Relaxed structures: FeF2

One point defect at a time was put into FeF2: F vacancy; Fe vacancy; H interstitial. The perfect cell has 24 atoms. Its lattice was held, and the atoms relaxed.

FeF2 (P42/mnm), spin-polarized, relaxed in PBEsol (GPAW):
{"group": "P4_2/mnm", "cell": {"a": 4.65, "c": 3.321}, "sites": [["F", "4g", 0.1983, 0.1983, 0.5], ["Fe", "2a", 0, 0, 0]]}

A neutral F vacancy in FeF2 (P42/mnm), 24-atom cell, spin-polarized, relaxed in PBEsol (GPAW):
{"group": "Fmm2", "cell": {"a": 6.642, "b": 13.151, "c": 13.151}, "sites": [["F", "4a", 0, 0, 0.146], ["F", "4a", 0, 0, 0.6472], ["F", "4a", 0, 0, 0.8454], ["F", "8c", 0, 0.2478, 0.9017], ["F", "8c", 0, 0.2483, 0.6009], ["F", "16e", 0.2428, 0.149, 0.254], ["F", "16e", 0.2485, 0.0993, 0.4962], ["Fe", "4a", 0, 0, 0.4985], ["Fe", "4a", 0, 0, 0.9948], ["Fe", "8b", 0.25, 0.25, 0.0007], ["Fe", "8c", 0, 0.2459, 0.7514], ["Fe", "8d", 0.231, 0, 0.2541]]}
